Computed properties of Pt2Ni3TiAl6 (Amm2)

This crystal was built from Pt2Ni3CuAl6 (Amm2; itself made from NiAl by substitution) by replacing Cu by Ti.

How was it computed?
The geometry is from r2SCAN (VASP, 500 eV cutoff) under symmetry constraints. Values from the machine-learned potential PET-OMat-S follow a separate relaxation.

Computing times, on virtual CPUs of a shared Intel Xeon server
Method | k-points | One run
r2SCAN (VASP) | 11×6×6 | 6.1 min on 16 CPUs
MS-B86bl (VASP) | 11×6×6 | 8.2 min on 8 CPUs
PET-OMat-S | n/a | under 1 s on 1 CPU
One run is the wall time to compute the 12-atom cell from scratch, at fixed geometry with those k-points, plus any analysis of its bands, orbitals and charges, which differs between methods.

The properties listed below are for a state with no moment on Ni. The density of states is a broadened average over interpolated bands, and can be 20% or more from the value at the Fermi level itself.

Where are the atoms?
The crystal is orthorhombic (Amm2). Its primitive cell in extended XYZ format, in Å:
12
Lattice="2.8437 0 0 0 3.3 8.5874 0 -3.3 8.5874" pbc="T T T"
Al 1.422 1.865 9.977
Al 1.422 1.581 12.977
Al 1.422 -1.865 7.081
Al 1.422 -1.865 9.977
Al 1.422 -1.581 12.977
Al 1.422 1.865 7.081
Ni 0 0 17.123
Ni 0 0 5.912
Ni 0 0 14.214
Ti 0 0 8.512
Pt 0 0 3.088
Pt 0 0 11.304

What does the calculation predict?
Formation energy (eV/atom): r2SCAN gives −0.709, PET-OMat-S gives −0.669
Volume per atom (Å³): r2SCAN gives 13.43, PET-OMat-S gives 13.71
Bulk modulus (GPa): PET-OMat-S gives 149
Density of states within 0.4 eV of E_F (states/eV per atom): r2SCAN gives 0.43

It has no band gap in r2SCAN, and the states at the Fermi level are mainly Ni d and Ti d.

What is known of its stability?
At 0 K, PET-OMat-S finds no imaginary vibration in a supercell of 48 atoms.